Relaxed structures: MoRu

A uniaxial stress strained MoRu along [11-20]. Positive strain is tensile. The atoms and the rest of the lattice relaxed, so that the only stress is the imposed one.

MoRu (P-6m2), -2% uniaxial strain along [11-20], relaxed in PBEsol (VASP):
{"group": "Amm2", "cell": {"a": 4.415, "b": 2.685, "c": 4.792}, "sites": [["Mo", "2b", 0.5, 0, 0.6691], ["Ru", "2a", 0, 0, 0.9976]]}

MoRu (P-6m2), -1% uniaxial strain along [11-20], relaxed in PBEsol (VASP):
{"group": "Amm2", "cell": {"a": 4.408, "b": 2.713, "c": 4.77}, "sites": [["Mo", "2b", 0.5, 0, 0.668], ["Ru", "2a", 0, 0, 0.9987]]}

MoRu (P-6m2), +1% uniaxial strain along [11-20], relaxed in PBEsol (VASP):
{"group": "Amm2", "cell": {"a": 4.394, "b": 2.768, "c": 4.723}, "sites": [["Mo", "2b", 0.5, 0, 0.3349], ["Ru", "2a", 0, 0, 0.9985]]}

MoRu (P-6m2), +2% uniaxial strain along [11-20], relaxed in PBEsol (VASP):
{"group": "Amm2", "cell": {"a": 4.386, "b": 2.795, "c": 4.701}, "sites": [["Mo", "2b", 0.5, 0, 0.3366], ["Ru", "2a", 0, 0, 0.9967]]}

MoRu (P-6m2), +2% uniaxial strain along [11-20], other dimensions held, relaxed in PBEsol (VASP):
{"group": "Amm2", "cell": {"a": 4.402, "b": 2.795, "c": 4.746}, "sites": [["Mo", "2b", 0.5, 0, 0.3354], ["Ru", "2a", 0, 0, 0.9979]]}
